Crystal record: WSn3Se8 (P2/m)

WSn3Se8 was modelled from VSn3Se8 (P2/m; itself made from SnSe2 by substitution) by replacing V by W.

How was it computed?
We optimised the atoms and lattice with plane-wave rev-vdW-DF2 in VASP, keeping the symmetry. For comparison we relaxed it with r2SCAN+rVV10 (VASP).

Computing times, on virtual CPUs of a shared Intel Xeon server
Method | k-points | One run
rev-vdW-DF2 (VASP) | 5×9×3 | 2.3 min on 12 CPUs
r2SCAN+rVV10 (VASP) | 5×9×3 | 2.5 min on 16 CPUs
v2-sregTM (VASP) | 5×9×3 | 2.2 min on 6 CPUs
HSE06 (VASP) | 3×5×2 | 17 min on 16 CPUs
One run is the wall time to compute the 12-atom cell from scratch, at fixed geometry with those k-points, plus any analysis of its bands, orbitals and charges, which differs between methods.

A machine-learned potential finds that this structure, once disturbed, distorts and gains at least 17 meV per atom. The density of states is a broadened average over interpolated bands, and can be 20% or more from the value at the Fermi level itself.

Where are the atoms?
data_WSn3Se8
_symmetry_space_group_name_H-M 'P2/m'
_symmetry_Int_Tables_number 10
_cell_length_a 6.805
_cell_length_b 3.744
_cell_length_c 11.861
_cell_angle_alpha 90
_cell_angle_beta 91.13
_cell_angle_gamma 90
loop_
_atom_site_label
_atom_site_fract_x
_atom_site_fract_y
_atom_site_fract_z
W1 0.5 0.5 0.5
Se1 0.2047 0.5 0.3713
Se2 0.335 0 0.1357
Se3 0.8361 0.5 0.1362
Se4 0.352 0 0.6251
Sn1 0 0 0
Sn2 0 0 0.5
Sn3 0.5 0.5 0

What does the calculation predict?
Property | rev-vdW-DF2 | r2SCAN+rVV10
Formation energy (eV/atom) | −0.302 | −0.377
Volume per atom (Å³) | 25.18 | 25.37
Density of states within 0.4 eV of E_F (states/eV per atom) | 0.31 | 0.23

It has no band gap in rev-vdW-DF2, and the states at the Fermi level are mainly Se p and W d.